Relaxed structures: Ge2SiN4

One point defect at a time was put into Ge2SiN4: Si vacancy; Ge vacancy. The perfect cell has 28 atoms. Its lattice was held, and the atoms relaxed.

A neutral Si vacancy in Ge2SiN4 (I-42d), 28-atom cell, spin-polarized, relaxed in PBEsol (Quantum ESPRESSO):
{"group": "P-4", "cell": {"a": 6.735, "c": 6.615}, "sites": [["Ge", "4h", 0.1318, 0.2556, 0.1291], ["Ge", "4h", 0.2498, 0.6321, 0.3734], ["N", "4h", 0.0302, 0.7937, 0.3502], ["N", "4h", 0.0322, 0.7095, 0.9059], ["N", "4h", 0.2181, 0.4829, 0.6092], ["N", "4h", 0.2722, 0.4855, 0.1437], ["Si", "1b", 0, 0, 0.5], ["Si", "2g", 0, 0.5, 0.7542]]}

A neutral Ge vacancy in Ge2SiN4 (I-42d), 28-atom cell, spin-polarized, relaxed in PBEsol (Quantum ESPRESSO):
27
Lattice="0 0 6.615 -6.7351 0 0 0 -6.7351 0" pbc="T T T"
Si -3.385 -3.394 0.007
N -1.985 -6.54 0.645
N -4.831 -0.135 0.749
Ge -0.902 -5.034 0.771
Ge -5.82 -1.647 0.807
N -1.982 -3.539 1.032
N -4.861 -3.243 0.953
Si -3.396 -0.018 1.682
N -6.553 -5.336 2.262
N -0.217 -1.415 2.256
Ge -5.051 -4.286 2.481
Ge -1.684 -2.476 2.481
N -3.549 -5.336 2.699
N -3.151 -1.415 2.706
Si -6.707 -0.018 3.279
N -1.385 -3.539 3.929
N -5.242 -3.243 4.008
Ge -2.466 -5.034 4.19
Ge -4.283 -1.647 4.154
N -5.271 -0.135 4.212
N -1.382 -6.54 4.317
Si -6.718 -3.394 4.954
N -3.435 -4.84 5.698
N -3.25 -1.895 5.694
Ge -1.684 -0.89 5.788
N -6.667 -4.84 5.878
N -0.117 -1.895 5.882
